Relaxed structures: V5WRu4

Films of V5WRu4 with (110) faces were cut to different thicknesses. Each has the bulk's composition, and bare surfaces. The in-plane lattice was held at the bulk's, and all atoms relaxed.

The (110) surface of V5WRu4 (P4/mmm), 4.2 Å film, relaxed in r2SCAN:
20
Lattice="14.9924 0 0 0 4.2523 0 0 0 15.1143" pbc="T T F"
V 0 2.126 6.541
Ru 1.458 0 6.63
Ru 4.417 0 6.623
W 7.496 0 6.559
Ru 10.575 0 6.623
Ru 13.535 0 6.63
V 3.002 2.126 6.558
V 6.004 2.126 6.564
V 8.989 2.126 6.564
V 11.99 2.126 6.558
V 6.004 0 8.55
V 8.989 0 8.55
Ru 1.458 2.126 8.484
Ru 4.417 2.126 8.491
Ru 10.575 2.126 8.491
Ru 13.535 2.126 8.484
V 0 0 8.573
V 3.002 0 8.556
V 11.99 0 8.556
W 7.496 2.126 8.555

The (110) surface of V5WRu4 (P4/mmm), 4.2 Å film, relaxed in PBEsol:
20
Lattice="14.9168 0 0 0 4.2286 0 0 0 15.1143" pbc="T T F"
V 0 2.114 6.533
Ru 1.45 0 6.635
Ru 4.398 0 6.629
W 7.458 0 6.551
Ru 10.519 0 6.629
Ru 13.467 0 6.635
V 2.982 2.114 6.555
V 5.973 2.114 6.576
V 8.944 2.114 6.576
V 11.935 2.114 6.555
V 5.973 0 8.538
V 8.944 0 8.538
Ru 1.45 2.114 8.48
Ru 4.398 2.114 8.485
Ru 10.519 2.114 8.485
Ru 13.467 2.114 8.48
V 0 0 8.581
V 2.982 0 8.56
V 11.935 0 8.56
W 7.458 2.114 8.563

The (110) surface of V5WRu4 (P4/mmm), 6.3 Å film, relaxed in r2SCAN:
30
Lattice="14.9924 0 0 0 4.2523 0 0 0 17.2286" pbc="T T F"
V 0 2.126 6.439
W 7.496 0 6.499
V 2.973 2.126 6.453
V 5.957 2.126 6.522
V 9.036 2.126 6.522
V 12.02 2.126 6.453
Ru 4.438 0 6.64
Ru 10.554 0 6.64
Ru 1.477 0 6.653
Ru 13.516 0 6.653
V 0 0 8.614
V 2.988 0 8.614
V 5.998 0 8.614
V 8.995 0 8.614
V 12.004 0 8.614
Ru 1.464 2.126 8.614
Ru 4.406 2.126 8.614
W 7.496 2.126 8.614
Ru 10.586 2.126 8.614
Ru 13.528 2.126 8.614
Ru 1.477 0 10.575
Ru 4.438 0 10.588
Ru 10.554 0 10.588
Ru 13.516 0 10.575
W 7.496 0 10.73
V 5.957 2.126 10.707
V 9.036 2.126 10.707
V 0 2.126 10.789
V 2.973 2.126 10.775
V 12.02 2.126 10.775

The (110) surface of V5WRu4 (P4/mmm), 6.3 Å film, relaxed in PBEsol:
30
Lattice="14.9168 0 0 0 4.2286 0 0 0 17.2286" pbc="T T F"
W 7.458 0 6.5
V 0 2.114 6.461
V 2.949 2.114 6.475
V 5.93 2.114 6.543
V 8.987 2.114 6.543
V 11.967 2.114 6.475
Ru 4.421 0 6.647
Ru 10.496 0 6.647
Ru 1.473 0 6.654
Ru 13.444 0 6.654
V 0 0 8.614
V 2.971 0 8.614
V 5.971 0 8.614
V 8.946 0 8.614
V 11.946 0 8.614
Ru 1.46 2.114 8.614
Ru 4.388 2.114 8.614
W 7.458 2.114 8.614
Ru 10.529 2.114 8.614
Ru 13.457 2.114 8.614
Ru 1.473 0 10.574
Ru 4.421 0 10.581
Ru 10.496 0 10.581
Ru 13.444 0 10.574
W 7.458 0 10.728
V 5.93 2.114 10.686
V 8.987 2.114 10.686
V 0 2.114 10.768
V 2.949 2.114 10.754
V 11.967 2.114 10.754
